Tetragonal Sr4GeSe5 from first principles

This crystal was derived from Ca4GeSe5 (I4) by replacing Ca by Sr.

The geometry is from HSE06 (our DFT code, 420 eV cutoff) under symmetry constraints. Single-point runs followed with MS2 (GPAW). Values from r2SCAN (our DFT code) and the machine-learned potential PET-OMAD-S follow a separate relaxation.

Computing times, on virtual CPUs of a shared AMD EPYC server
Method | k-points | One run
HSE06 (our DFT code) | 3×3×3 | 77 s on 2 CPUs
r2SCAN (our DFT code) | 5×5×5 | 1.9 min on 1 CPU
MS2 (GPAW) | 5×5×5 | not given
HSEsol (our DFT code) | 3×3×3 | 52 s on 2 CPUs
PET-OMAD-S | n/a | under 1 s on 1 CPU
One run is the wall time to compute the 10-atom cell from scratch, at fixed geometry with those k-points, plus any analysis of its bands, orbitals and charges, which differs between methods. Semilocal runs correct the energies, forces and stresses of HSE06 (our DFT code) and HSEsol (our DFT code) for a coarse k-mesh, and a single run's time leaves them out.

The HSE06 k-mesh is coarse, which can put its gap about 0.05 eV off.

Property | Method and value
Band gap (eV) | HSE06 gives 3.09, r2SCAN gives 2.74, MS2 gives 2.61
Formation energy (eV/atom) | HSE06 gives −1.814, r2SCAN gives −1.903, PET-OMAD-S gives −1.679
Volume per atom (Å³) | HSE06 gives 29.70, r2SCAN gives 29.78, PET-OMAD-S gives 28.60
Bulk modulus (GPa) | PET-OMAD-S gives 43
Shear modulus (GPa) | PET-OMAD-S gives 25
Debye temperature from elasticity (K) | PET-OMAD-S gives 248

In HSE06 the gap is indirect. VdW-DF2 in the program VASP disagrees on the volume per atom, giving 32.07 Å³.

At 0 K, HSE06 finds a vibration that is very soft or unstable, though PBEsol in our DFT code finds no imaginary vibration at the zone centre.

data_Sr4GeSe5
_symmetry_space_group_name_H-M 'I4'
_symmetry_Int_Tables_number 79
_cell_length_a 9.763
_cell_length_b 9.763
_cell_length_c 6.232
_cell_angle_alpha 90
_cell_angle_beta 90
_cell_angle_gamma 90
loop_
_atom_site_label
_atom_site_fract_x
_atom_site_fract_y
_atom_site_fract_z
Sr1 0.3999 0.1998 0.4981
Ge1 0 0 0.4603
Se1 0 0 0.0564
Se2 0.0966 0.291 0.4964

Sr has 6 Se at 3.08 to 3.18 Å; Ge has 5 Se at 2.52 to 3.00 Å.